Computed properties of Mo6SnAs (Pm-3)

Mo6SnAs was derived from Mo6InAs (Pm-3; itself made from V3Si by substitution) by replacing In by Sn.

Structure relaxed by PBE in the program VASP. Relaxed separately: the machine-learned potential PET-OMAD-S.

Computing times, on virtual CPUs of a shared server
Method | k-points | One run
PBE (VASP) | 7×7×7 | 89 s on 1 CPU
revTPSS (VASP) | 7×7×7 | 2.9 min on 2 CPUs
PET-OMAD-S | n/a | under 1 s on 1 CPU
One run is the wall time to compute the 8-atom cell from scratch, at fixed geometry with those k-points, plus any analysis of its bands, orbitals and charges, which differs between methods.

The density of states is a broadened average over interpolated bands, and can be 20% or more from the value at the Fermi level itself.

{"space_group": "Pm-3 (No. 200)", "abc_angstrom": [5.042, 5.042, 5.042], "angles": [90, 90, 90], "sites": [["As", "1a", 0, 0, 0], ["Mo", "6g", 0, 0.2443, 0.5], ["Sn", "1b", 0.5, 0.5, 0.5]]}

At 0 K, PET-OMAD-S finds no imaginary vibration in a supercell of 64 atoms. In PBE it is unstable against its elements.

Method | Formation energy (eV/atom) | Volume per atom (Å³) | Bulk modulus (GPa) | Density of states at E_F (states/eV per atom)
PBE | 0.039 | 16.03 | n/a | 0.60
PET-OMAD-S | −0.020 | 15.51 | 230 | n/a

It has no band gap in PBE, and the states at the Fermi level are mainly Mo d.